Ca3Zn4 (Immm)

The starting structure is a calculated one from the Alexandria database (agm005534104).

How was it computed?
Structure relaxed by r2SCAN in our DFT code. Relaxed separately: the hybrid HSE06 (our DFT code), PBEsol (our DFT code) and the machine-learned potential PET-MAD-S 1.6.

Computing times, on virtual CPUs of a shared AMD EPYC server
Method | k-points | One run
r2SCAN (our DFT code) | 9×9×9 | 1.8 min on 1 CPU
PBEsol (our DFT code) | 9×9×9 | 67 s on 1 CPU
r2SCAN+D4 (VASP) | 9×9×9 | not given
HSE06 (our DFT code) | 7×7×7 | 59 s on 8 CPUs
PET-MAD-S 1.6 | n/a | under 1 s on 1 CPU
One run is the wall time to compute the 7-atom cell from scratch, at fixed geometry with those k-points, plus any analysis of its bands, orbitals and charges, which differs between methods.

r2SCAN: This metal's shear constants change too much with the k-mesh or smearing to give. HSE06 tends to make a metal's bands too wide and its moments too large, so a GGA is often nearer to measurement. The density of states is a broadened average over interpolated bands, and can be 20% or more from the value at the Fermi level itself.

Where are the atoms?
data_Ca3Zn4
_symmetry_space_group_name_H-M 'Immm'
_symmetry_Int_Tables_number 71
_cell_length_a 4.022
_cell_length_b 4.402
_cell_length_c 19.194
_cell_angle_alpha 90
_cell_angle_beta 90
_cell_angle_gamma 90
loop_
_atom_site_label
_atom_site_fract_x
_atom_site_fract_y
_atom_site_fract_z
Ca1 0 0 0
Ca2 0 0.5 0.187
Zn1 0 0 0.4346
Zn2 0.5 0 0.1344

What does the calculation predict?
Formation energy (eV/atom): r2SCAN gives −0.260, HSE06 gives −0.217, PBEsol gives −0.227, PET-MAD-S 1.6 gives −0.268
Volume per atom (Å³): r2SCAN gives 24.27, HSE06 gives 25.31, PBEsol gives 23.42, PET-MAD-S 1.6 gives 24.29
Bulk modulus (GPa): r2SCAN gives 35, HSE06 gives 34, PBEsol gives 37, PET-MAD-S 1.6 gives 34
Density of states within 0.4 eV of E_F (states/eV per atom): r2SCAN gives 0.65, HSE06 gives 0.56, PBEsol gives 0.68

It has no band gap in r2SCAN, and the states at the Fermi level are mainly Zn p and Ca d. It has none in HSE06 either.

What is known of its stability?
At 0 K, PBEsol finds no imaginary vibration at the zone centre.